Monoclinic In3Ga2P2As3 from first principles

The starting structure is that of InAs (F-43m), with 2/5 of the In replaced by Ga and 2/5 of the As replaced by P in one ordered arrangement.

How was it computed?
HSE06: hybrid DFT (our DFT code), gave the structure
r2SCAN: meta-GGA DFT (our DFT code), relaxed for itself
MACE-MPA-0: machine-learned potential, relaxed for itself

Computing times, on virtual CPUs of a shared AMD EPYC server
Method | k-points | One run
HSE06 (our DFT code) | 7×7×7 | 2.6 min on 12 CPUs
r2SCAN (our DFT code) | 7×7×7 | 3 min on 2 CPUs
r2SCAN+D3(BJ)-ATM (our DFT code) | 7×7×7 | 1.9 min on 2 CPUs
r2SCAN-L (VASP) | 7×7×7 | not given
HISS (our DFT code) | 4×4×4 | 2.3 min on 2 CPUs
MACE-MPA-0 | n/a | under 1 s on 1 CPU
One run is the wall time to compute the 10-atom cell from scratch, at fixed geometry with those k-points, plus any analysis of its bands, orbitals and charges, which differs between methods. Semilocal runs correct the energies, forces and stresses of HISS (our DFT code) for a coarse k-mesh, and a single run's time leaves them out.

The formation energy's elemental references include orthorhombic P.

Where are the atoms?
The crystal is monoclinic (Cm). Its primitive cell in POSCAR format:
In3Ga2P2As3
1.0
0 -4.1274 0
6.8593 2.0637 0.0088
1.882 -2.0637 8.8419
P Ga As In
2 2 3 3
Direct
0.0007 0.0123 0.0109
0.808 0.2083 0.5924
0.4527 0.0501 0.1447
0.0403 0.436 0.3553
0.5823 0.3803 0.2157
0.2053 0.7896 0.3789
0.4046 0.6095 0.8003
0.6604 0.8586 0.5378
0.2488 0.2475 0.7498
0.8467 0.6576 0.9643

What does the calculation predict?
Property | HSE06 | r2SCAN | MACE-MPA-0
Band gap (eV) | 0.96 | 0.64 | n/a
Formation energy (eV/atom) | −0.381 | −0.401 | −0.282
Volume per atom (Å³) | 25.03 | 24.97 | 25.95
Bulk modulus (GPa) | n/a | n/a | 61

In HSE06 the gap is direct. Local-orbital LDA in the program GPAW disagrees on the band gap, giving 0.00 eV. PBEsol in our DFT code disagrees on the band gap, giving 0.17 eV.

What is known of its stability?
At 0 K, PBEsol in our DFT code finds no imaginary vibration at the zone centre.